Relaxed structures: ZrNbRu2Si2

A uniaxial stress strained ZrNbRu2Si2 along [100]. Positive strain is tensile. Indices refer to the conventional cell of the ordered crystal (Pm). On the hexagonal axes of the simpler crystal in which Zr and Nb aren't told apart, [100] is of the type <11-20>. The atoms and the rest of the lattice relaxed, so that the only stress is the imposed one.

ZrNbRu2Si2 (Pm), unstable to distortion according to a learned potential, relaxed in PBE (VASP):
{"group": "Pm", "cell": {"a": 6.605, "b": 3.738, "c": 11.26, "beta": 90.42}, "sites": [["Nb", "1b", 0.4251, 0.5, 0.0018], ["Nb", "1b", 0.7875, 0.5, 0.2055], ["Nb", "1b", 0.9181, 0.5, 0.4967], ["Ru", "1a", 0.122, 0, 0.8777], ["Ru", "1a", 0.1236, 0, 0.124], ["Ru", "1a", 0.2534, 0, 0.4976], ["Ru", "1a", 0.62, 0, 0.6226], ["Ru", "1a", 0.6214, 0, 0.3765], ["Ru", "1a", 0.7583, 0, 0.0029], ["Si", "1a", 0.4969, 0, 0.8384], ["Si", "1a", 0.5019, 0, 0.1651], ["Si", "1a", 0.9887, 0, 0.3318], ["Si", "1a", 0.9936, 0, 0.6611], ["Si", "1b", 0.0134, 0.5, 0.0052], ["Si", "1b", 0.5112, 0.5, 0.5], ["Zr", "1b", 0.2873, 0.5, 0.708], ["Zr", "1b", 0.2879, 0.5, 0.2918], ["Zr", "1b", 0.7896, 0.5, 0.7934]]}

ZrNbRu2Si2 (Pm), unstable to distortion according to a learned potential, relaxed in SCAN (VASP):
{"group": "Pm", "cell": {"a": 6.532, "b": 3.739, "c": 11.149, "beta": 90.38}, "sites": [["Nb", "1b", 0.428, 0.5, 0.0016], ["Nb", "1b", 0.786, 0.5, 0.2063], ["Nb", "1b", 0.923, 0.5, 0.4972], ["Ru", "1a", 0.1209, 0, 0.8778], ["Ru", "1a", 0.1219, 0, 0.1241], ["Ru", "1a", 0.2529, 0, 0.4973], ["Ru", "1a", 0.6198, 0, 0.6225], ["Ru", "1a", 0.6214, 0, 0.376], ["Ru", "1a", 0.7572, 0, 0.0034], ["Si", "1a", 0.4967, 0, 0.8386], ["Si", "1a", 0.5008, 0, 0.1651], ["Si", "1a", 0.9879, 0, 0.3316], ["Si", "1a", 0.9939, 0, 0.6614], ["Si", "1b", 0.0142, 0.5, 0.0051], ["Si", "1b", 0.5129, 0.5, 0.4997], ["Zr", "1b", 0.2864, 0.5, 0.2905], ["Zr", "1b", 0.2872, 0.5, 0.7092], ["Zr", "1b", 0.789, 0.5, 0.7926]]}

ZrNbRu2Si2 (Pm), -2% uniaxial strain along [100], relaxed in PBE (VASP):
{"group": "Pm", "cell": {"a": 6.473, "b": 3.784, "c": 11.286, "beta": 90.41}, "sites": [["Nb", "1b", 0.4289, 0.5, 0.0015], ["Nb", "1b", 0.7878, 0.5, 0.2076], ["Nb", "1b", 0.9233, 0.5, 0.4967], ["Ru", "1a", 0.1214, 0, 0.8783], ["Ru", "1a", 0.1234, 0, 0.1236], ["Ru", "1a", 0.2503, 0, 0.4974], ["Ru", "1a", 0.6191, 0, 0.6221], ["Ru", "1a", 0.6207, 0, 0.3769], ["Ru", "1a", 0.7556, 0, 0.0026], ["Si", "1a", 0.4972, 0, 0.838], ["Si", "1a", 0.5023, 0, 0.1652], ["Si", "1a", 0.9896, 0, 0.3313], ["Si", "1a", 0.9939, 0, 0.6616], ["Si", "1b", 0.011, 0.5, 0.0057], ["Si", "1b", 0.5094, 0.5, 0.5002], ["Zr", "1b", 0.2877, 0.5, 0.7101], ["Zr", "1b", 0.2886, 0.5, 0.2897], ["Zr", "1b", 0.7901, 0.5, 0.7917]]}

ZrNbRu2Si2 (Pm), -1% uniaxial strain along [100], relaxed in PBE (VASP):
{"group": "Pm", "cell": {"a": 6.539, "b": 3.759, "c": 11.275, "beta": 90.42}, "sites": [["Nb", "1b", 0.4268, 0.5, 0.0016], ["Nb", "1b", 0.7877, 0.5, 0.2065], ["Nb", "1b", 0.9204, 0.5, 0.4966], ["Ru", "1a", 0.1218, 0, 0.878], ["Ru", "1a", 0.1236, 0, 0.1237], ["Ru", "1a", 0.2519, 0, 0.4975], ["Ru", "1a", 0.6196, 0, 0.6223], ["Ru", "1a", 0.6211, 0, 0.3768], ["Ru", "1a", 0.757, 0, 0.0027], ["Si", "1a", 0.4971, 0, 0.8382], ["Si", "1a", 0.5022, 0, 0.1652], ["Si", "1a", 0.9891, 0, 0.3315], ["Si", "1a", 0.9938, 0, 0.6613], ["Si", "1b", 0.0122, 0.5, 0.0054], ["Si", "1b", 0.5102, 0.5, 0.5001], ["Zr", "1b", 0.2875, 0.5, 0.709], ["Zr", "1b", 0.2883, 0.5, 0.2908], ["Zr", "1b", 0.7899, 0.5, 0.7925]]}

ZrNbRu2Si2 (Pm), +1% uniaxial strain along [100], relaxed in PBE (VASP):
{"group": "Pm", "cell": {"a": 6.671, "b": 3.716, "c": 11.247, "beta": 90.43}, "sites": [["Nb", "1b", 0.4236, 0.5, 0.0019], ["Nb", "1b", 0.7873, 0.5, 0.2044], ["Nb", "1b", 0.9159, 0.5, 0.4967], ["Ru", "1a", 0.1221, 0, 0.8773], ["Ru", "1a", 0.1235, 0, 0.1243], ["Ru", "1a", 0.255, 0, 0.4976], ["Ru", "1a", 0.6203, 0, 0.623], ["Ru", "1a", 0.6217, 0, 0.3762], ["Ru", "1a", 0.7597, 0, 0.0031], ["Si", "1a", 0.4967, 0, 0.8387], ["Si", "1a", 0.5017, 0, 0.1651], ["Si", "1a", 0.9883, 0, 0.332], ["Si", "1a", 0.9934, 0, 0.6608], ["Si", "1b", 0.0147, 0.5, 0.0049], ["Si", "1b", 0.5121, 0.5, 0.4999], ["Zr", "1b", 0.2872, 0.5, 0.707], ["Zr", "1b", 0.2875, 0.5, 0.2929], ["Zr", "1b", 0.7893, 0.5, 0.7943]]}

ZrNbRu2Si2 (Pm), +2% uniaxial strain along [100], relaxed in PBE (VASP):
{"group": "Pm", "cell": {"a": 6.737, "b": 3.695, "c": 11.235, "beta": 90.43}, "sites": [["Nb", "1b", 0.4223, 0.5, 0.002], ["Nb", "1b", 0.7872, 0.5, 0.2034], ["Nb", "1b", 0.914, 0.5, 0.4967], ["Ru", "1a", 0.1222, 0, 0.8769], ["Ru", "1a", 0.1233, 0, 0.1247], ["Ru", "1a", 0.2563, 0, 0.4976], ["Ru", "1a", 0.6204, 0, 0.6234], ["Ru", "1a", 0.6219, 0, 0.3759], ["Ru", "1a", 0.7611, 0, 0.0032], ["Si", "1a", 0.4966, 0, 0.8389], ["Si", "1a", 0.5015, 0, 0.165], ["Si", "1a", 0.9878, 0, 0.3322], ["Si", "1a", 0.9932, 0, 0.6606], ["Si", "1b", 0.0161, 0.5, 0.0046], ["Si", "1b", 0.5131, 0.5, 0.4998], ["Zr", "1b", 0.2871, 0.5, 0.2938], ["Zr", "1b", 0.2871, 0.5, 0.7061], ["Zr", "1b", 0.7891, 0.5, 0.7951]]}

ZrNbRu2Si2 (Pm), +2% uniaxial strain along [100], relaxed in SCAN (VASP):
{"group": "Pm", "cell": {"a": 6.661, "b": 3.689, "c": 11.132, "beta": 90.39}, "sites": [["Nb", "1b", 0.424, 0.5, 0.002], ["Nb", "1b", 0.7863, 0.5, 0.2042], ["Nb", "1b", 0.9169, 0.5, 0.497], ["Ru", "1a", 0.1214, 0, 0.877], ["Ru", "1a", 0.1217, 0, 0.1245], ["Ru", "1a", 0.2567, 0, 0.4972], ["Ru", "1a", 0.6206, 0, 0.6233], ["Ru", "1a", 0.6222, 0, 0.3757], ["Ru", "1a", 0.7594, 0, 0.0036], ["Si", "1a", 0.4964, 0, 0.8391], ["Si", "1a", 0.5005, 0, 0.1652], ["Si", "1a", 0.9873, 0, 0.3321], ["Si", "1a", 0.9938, 0, 0.6606], ["Si", "1b", 0.0163, 0.5, 0.0046], ["Si", "1b", 0.5147, 0.5, 0.4996], ["Zr", "1b", 0.2862, 0.5, 0.2933], ["Zr", "1b", 0.2872, 0.5, 0.7066], ["Zr", "1b", 0.7887, 0.5, 0.7943]]}

ZrNbRu2Si2 (Pm), +2% uniaxial strain along [100], other dimensions held, relaxed in PBE (VASP):
{"group": "Pm", "cell": {"a": 6.737, "b": 3.738, "c": 11.259, "beta": 90.43}, "sites": [["Nb", "1b", 0.4235, 0.5, 0.002], ["Nb", "1b", 0.7867, 0.5, 0.2039], ["Nb", "1b", 0.9156, 0.5, 0.4967], ["Ru", "1a", 0.122, 0, 0.8772], ["Ru", "1a", 0.1231, 0, 0.1244], ["Ru", "1a", 0.256, 0, 0.4976], ["Ru", "1a", 0.6203, 0, 0.6231], ["Ru", "1a", 0.6219, 0, 0.376], ["Ru", "1a", 0.7606, 0, 0.0033], ["Si", "1a", 0.4965, 0, 0.8388], ["Si", "1a", 0.5015, 0, 0.1651], ["Si", "1a", 0.9879, 0, 0.3321], ["Si", "1a", 0.9932, 0, 0.6608], ["Si", "1b", 0.0159, 0.5, 0.0048], ["Si", "1b", 0.5135, 0.5, 0.4999], ["Zr", "1b", 0.2866, 0.5, 0.7067], ["Zr", "1b", 0.2867, 0.5, 0.2932], ["Zr", "1b", 0.7886, 0.5, 0.7944]]}
